Relaxed structures: In3Te4

In In3Te4, one In atom in 12 (site 1 of 2) was replaced by As, Nb or Pd. All runs used one cell of 28 atoms, in which the atoms and the lattice relaxed.

As substituting for In (site 1 of 2) in In3Te4 (R-3m), 1 in 12, relaxed in r2SCAN+rVV10:
{"group": "R-3m", "cell": {"a": 8.537, "c": 40.824}, "sites": [["As", "3a", 0, 0, 0], ["In", "6c", 0, 0, 0.4236], ["In", "9e", 0, 0.5, 0], ["In", "18h", 0.0005, 0.5002, 0.5736], ["Te", "6c", 0, 0, 0.129], ["Te", "6c", 0, 0, 0.2905], ["Te", "18h", 0.0033, 0.5016, 0.1279], ["Te", "18h", 0.0078, 0.5039, 0.7085]]}

As substituting for In (site 1 of 2) in In3Te4 (R-3m), 1 in 12, relaxed in rVV10:
{"group": "R-3m", "cell": {"a": 8.758, "c": 40.636}, "sites": [["As", "3a", 0, 0, 0], ["In", "6c", 0, 0, 0.4266], ["In", "9e", 0, 0.5, 0], ["In", "18h", 0.001, 0.5005, 0.5716], ["Te", "6c", 0, 0, 0.1324], ["Te", "6c", 0, 0, 0.2892], ["Te", "18h", 0.0023, 0.5011, 0.1312], ["Te", "18h", 0.0095, 0.5048, 0.7095]]}

Nb substituting for In (site 1 of 2) in In3Te4 (R-3m), 1 in 12, relaxed in r2SCAN+rVV10:
{"group": "R-3m", "cell": {"a": 8.568, "c": 40.896}, "sites": [["In", "6c", 0, 0, 0.4304], ["In", "9e", 0, 0.5, 0], ["In", "18h", 0.0011, 0.5006, 0.4254], ["Nb", "3a", 0, 0, 0], ["Te", "6c", 0, 0, 0.1281], ["Te", "6c", 0, 0, 0.2892], ["Te", "18h", 0.0039, 0.502, 0.871], ["Te", "18h", 0.0231, 0.5115, 0.7072]]}

Nb substituting for In (site 1 of 2) in In3Te4 (R-3m), 1 in 12, relaxed in rVV10:
{"group": "R-3m", "cell": {"a": 8.799, "c": 40.546}, "sites": [["In", "6c", 0, 0, 0.4298], ["In", "9e", 0, 0.5, 0], ["In", "18h", 0.0024, 0.5012, 0.4287], ["Nb", "3a", 0, 0, 0], ["Te", "6c", 0, 0, 0.1326], ["Te", "6c", 0, 0, 0.2876], ["Te", "18h", 0.0004, 0.5002, 0.1325], ["Te", "18h", 0.0289, 0.5144, 0.7081]]}

Pd substituting for In (site 1 of 2) in In3Te4 (R-3m), 1 in 12, relaxed in r2SCAN+rVV10:
{"group": "R-3m", "cell": {"a": 8.479, "c": 40.807}, "sites": [["In", "6c", 0, 0, 0.421], ["In", "9e", 0, 0.5, 0], ["In", "18h", 0.0029, 0.5014, 0.5736], ["Pd", "3a", 0, 0, 0], ["Te", "6c", 0, 0, 0.1301], ["Te", "6c", 0, 0, 0.2908], ["Te", "18h", 0.0064, 0.5032, 0.1271], ["Te", "18h", 0.0221, 0.5111, 0.7066]]}

Pd substituting for In (site 1 of 2) in In3Te4 (R-3m), 1 in 12, relaxed in rVV10:
{"group": "R-3m", "cell": {"a": 8.733, "c": 40.111}, "sites": [["In", "6c", 0, 0, 0.4238], ["In", "9e", 0, 0.5, 0], ["In", "18h", 0.003, 0.5015, 0.571], ["Pd", "3a", 0, 0, 0], ["Te", "6c", 0, 0, 0.1344], ["Te", "6c", 0, 0, 0.2889], ["Te", "18h", 0.0063, 0.5031, 0.1313], ["Te", "18h", 0.0273, 0.5137, 0.7076]]}
